Relaxed structures: Zn4Si3GeN8

One point defect at a time was put into Zn4Si3GeN8: N vacancy (site 2 of 8); Zn vacancy (site 1 of 4); Si vacancy (site 2 of 3). The perfect cell has 32 atoms. Its lattice was held, and the atoms relaxed.

Zn4Si3GeN8 (P1), relaxed in r2SCAN (VASP):
32
Lattice="-5.2882 -0.002 -5.0652 5.2904 0.0086 -5.0674 -0.0052 -6.2983 -5.0622" pbc="T T T"
N 0.275 -5.68 -13.456
Zn -0.415 -3.922 -12.668
N -3.246 -5.423 -10.633
N 2.043 -5.418 -10.634
N -0.48 -4.088 -10.629
Si 0.379 -5.528 -10.133
Ge -2.258 -3.94 -10.122
Ge 3.031 -3.935 -10.123
Zn 0.444 -2.328 -10.134
N 0.274 -5.684 -8.39
N -2.351 -3.782 -8.273
N 2.939 -3.777 -8.274
N 0.574 -2.172 -8.087
N -2.069 -0.964 -8.091
Zn -3.112 -5.541 -7.601
Zn 2.178 -5.535 -7.602
Zn -0.416 -3.925 -7.601
Si -3.039 -2.339 -7.59
Si 2.251 -2.334 -7.591
Si -0.392 -0.783 -7.605
N -2.98 -2.454 -5.854
N 2.31 -2.448 -5.855
N -0.316 -0.611 -5.861
N 4.973 -0.605 -5.862
N -0.481 -4.091 -5.563
Si 0.378 -5.532 -5.066
Zn 0.442 -2.331 -5.067
Zn -2.192 -0.787 -5.062
Zn 3.097 -0.781 -5.063
N 0.573 -2.176 -3.021
N -2.07 -0.967 -3.025
Si -0.393 -0.786 -2.539

A neutral N vacancy (site 2 of 8) in Zn4Si3GeN8 (P1), 32-atom cell, spin-polarized, relaxed in r2SCAN (VASP):
31
Lattice="-5.2882 -0.002 -5.0652 5.2904 0.0086 -5.0674 -0.0052 -6.2983 -5.0622" pbc="T T T"
N 0.27 -5.681 -13.45
Zn -0.43 -3.913 -12.673
N -3.217 -5.432 -10.627
N -0.493 -4.077 -10.633
Si 0.321 -5.561 -10.195
Ge 3.076 -4.096 -10.151
Ge -2.268 -3.922 -10.11
Zn 0.467 -2.341 -10.138
N 0.284 -5.686 -8.432
N 2.944 -3.758 -8.268
N -2.36 -3.801 -8.248
N 0.573 -2.166 -8.094
N -2.094 -0.964 -8.118
Zn 2.181 -5.511 -7.606
Zn -0.399 -3.925 -7.6
Si -3.048 -2.351 -7.572
Si 2.25 -2.325 -7.584
Si -0.415 -0.794 -7.623
Zn -3.144 -5.539 -7.541
N -0.399 -0.652 -5.876
N -2.966 -2.528 -5.845
N 2.327 -2.393 -5.838
N -0.374 -4.043 -5.566
Si 0.409 -5.509 -5.067
Zn 0.452 -2.306 -5.054
Zn 3.099 -0.672 -5.082
Zn -2.236 -0.837 -5.04
N 0.566 -2.171 -3.008
N -2.081 -0.933 -2.992
Si -0.384 -0.775 -2.539
N -0.3 -0.591 -0.796

A neutral N vacancy (site 2 of 8) in Zn4Si3GeN8 (P1), 32-atom cell, spin-polarized, relaxed in PBEsol (VASP):
31
Lattice="-5.289 -0.0028 -5.0664 5.2916 0.0089 -5.0692 -0.0056 -6.2815 -5.0639" pbc="T T T"
N 0.272 -5.657 -13.45
Zn -0.431 -3.903 -12.672
N -3.212 -5.422 -10.638
N -0.485 -4.059 -10.643
Si 0.344 -5.546 -10.209
Ge 3.077 -4.085 -10.152
Ge -2.263 -3.915 -10.111
Zn 0.467 -2.332 -10.139
N 0.297 -5.662 -8.436
N 2.952 -3.756 -8.267
N -2.355 -3.805 -8.244
N 0.567 -2.17 -8.106
N -2.102 -0.954 -8.129
Zn 2.181 -5.496 -7.604
Zn -0.401 -3.918 -7.603
Si -3.052 -2.347 -7.575
Si 2.247 -2.319 -7.587
Si -0.419 -0.793 -7.627
Zn -3.154 -5.527 -7.521
N -0.402 -0.659 -5.873
N -2.972 -2.516 -5.839
N 2.324 -2.382 -5.833
N -0.377 -4.024 -5.58
Si 0.41 -5.493 -5.069
Zn 0.455 -2.299 -5.053
Zn 3.098 -0.671 -5.081
Zn -2.233 -0.832 -5.038
N 0.559 -2.175 -3.019
N -2.089 -0.921 -3.001
Si -0.386 -0.77 -2.545
N -0.309 -0.596 -0.793

A neutral Zn vacancy (site 1 of 4) in Zn4Si3GeN8 (P1), 32-atom cell, spin-polarized, relaxed in r2SCAN (VASP):
31
Lattice="-5.2882 -0.002 -5.0652 5.2904 0.0086 -5.0674 -0.0052 -6.2983 -5.0622" pbc="T T T"
N 0.271 -5.673 -13.464
Zn -0.41 -3.926 -12.661
N -3.277 -5.357 -10.671
N 2.038 -5.391 -10.64
N -0.468 -4.074 -10.63
Si 0.356 -5.545 -10.143
Ge -2.25 -3.974 -10.132
Ge 3.054 -3.948 -10.099
Zn 0.449 -2.301 -10.117
N 0.277 -5.686 -8.395
N -2.339 -3.784 -8.287
N 2.946 -3.771 -8.27
N 0.567 -2.18 -8.1
N -2.062 -0.962 -8.1
Zn 2.196 -5.562 -7.561
Zn -3.121 -5.535 -7.63
Zn -0.415 -3.935 -7.604
Si 2.219 -2.362 -7.58
Si -3.029 -2.333 -7.65
Si -0.382 -0.777 -7.585
N -3.062 -2.553 -5.907
N -0.236 -0.621 -5.891
N 2.299 -2.456 -5.848
N -0.488 -4.081 -5.566
Si 0.404 -5.514 -5.067
Zn 0.384 -2.304 -5.084
Zn 3.097 -0.768 -5.094
N 0.573 -2.177 -3.03
N -2.081 -0.956 -2.825
Si -0.357 -0.779 -2.528
N -0.3 -0.603 -0.788

A neutral Zn vacancy (site 1 of 4) in Zn4Si3GeN8 (P1), 32-atom cell, spin-polarized, relaxed in PBEsol (VASP):
31
Lattice="-5.289 -0.0028 -5.0664 5.2916 0.0089 -5.0692 -0.0056 -6.2815 -5.0639" pbc="T T T"
N 0.283 -5.651 -13.462
Zn -0.413 -3.912 -12.665
N -3.285 -5.317 -10.705
N 2.048 -5.401 -10.643
N -0.471 -4.06 -10.641
Si 0.37 -5.515 -10.134
Ge -2.239 -3.947 -10.118
Ge 3.037 -3.907 -10.118
Zn 0.481 -2.295 -10.128
N 0.28 -5.663 -8.386
N -2.337 -3.787 -8.277
N 2.951 -3.779 -8.271
N 0.56 -2.188 -8.108
N -2.071 -0.955 -8.105
Zn -3.108 -5.538 -7.625
Zn 2.196 -5.547 -7.586
Zn -0.421 -3.923 -7.601
Si -3.039 -2.338 -7.602
Si 2.232 -2.343 -7.595
Si -0.387 -0.782 -7.611
N -3.044 -2.515 -5.885
N -0.22 -0.63 -5.894
N 4.987 -0.606 -5.851
N 2.278 -2.452 -5.841
N -0.488 -4.065 -5.574
Si 0.386 -5.502 -5.067
Zn 0.386 -2.308 -5.071
Zn 3.104 -0.777 -5.089
N 0.564 -2.18 -3.037
N -2.089 -0.951 -2.866
Si -0.388 -0.785 -2.537

A neutral Si vacancy (site 2 of 3) in Zn4Si3GeN8 (P1), 32-atom cell, spin-polarized, relaxed in r2SCAN (VASP):
31
Lattice="-5.2882 -0.002 -5.0652 5.2904 0.0086 -5.0674 -0.0052 -6.2983 -5.0622" pbc="T T T"
N 0.415 -5.495 -13.53
Zn -0.415 -3.97 -12.637
N -3.235 -5.401 -10.664
N 2.051 -5.406 -10.621
N -0.474 -4.079 -10.614
Si 0.407 -5.481 -10.072
Ge -2.25 -3.941 -10.109
Ge 3.043 -3.922 -10.14
Zn 0.432 -2.274 -10.126
N 0.282 -5.651 -8.337
N -2.382 -3.808 -8.263
N 2.989 -3.792 -8.288
N 0.717 -2.423 -8.205
N -2.385 -0.938 -8.197
Zn -3.143 -5.614 -7.567
Zn 2.213 -5.511 -7.595
Zn -0.452 -3.882 -7.606
Si -3.11 -2.383 -7.588
Si 2.322 -2.353 -7.583
N -2.99 -2.454 -5.866
N 2.344 -2.447 -5.856
N -0.49 -4.075 -5.613
N -0.329 -0.638 -5.535
Si 0.387 -5.498 -5.133
Zn 0.462 -2.355 -5.114
Zn -2.223 -0.776 -5.095
Zn 3.133 -0.772 -5.057
N 0.514 -2.209 -3.018
N -2.067 -0.963 -3.023
Si -0.395 -0.781 -2.551
N -0.315 -0.601 -0.8

A neutral Si vacancy (site 2 of 3) in Zn4Si3GeN8 (P1), 32-atom cell, spin-polarized, relaxed in PBEsol (VASP) (doubtful):
31
Lattice="-5.289 -0.0028 -5.0664 5.2916 0.0089 -5.0692 -0.0056 -6.2815 -5.0639" pbc="T T T"
N 0.409 -5.488 -13.517
Zn -0.412 -3.971 -12.641
N -3.23 -5.397 -10.673
N 2.061 -5.398 -10.635
N -0.473 -4.06 -10.629
Si 0.402 -5.484 -10.101
Ge -2.246 -3.933 -10.113
Ge 3.044 -3.913 -10.139
Zn 0.434 -2.272 -10.113
N 0.285 -5.624 -8.343
N -2.36 -3.8 -8.261
N 2.991 -3.788 -8.283
N 0.697 -2.406 -8.202
N -2.374 -0.922 -8.197
Zn -3.157 -5.587 -7.573
Zn 2.213 -5.501 -7.598
Zn -0.441 -3.866 -7.606
Si -3.096 -2.366 -7.592
Si 2.3 -2.34 -7.584
N -2.996 -2.441 -5.858
N 4.97 -0.605 -5.871
N 2.336 -2.435 -5.847
N -0.486 -4.06 -5.612
N -0.335 -0.649 -5.566
Si 0.389 -5.494 -5.113
Zn 0.454 -2.332 -5.117
Zn -2.203 -0.772 -5.099
Zn 3.136 -0.769 -5.043
N 0.513 -2.217 -3.027
N -2.08 -0.949 -3.032
Si -0.399 -0.78 -2.559
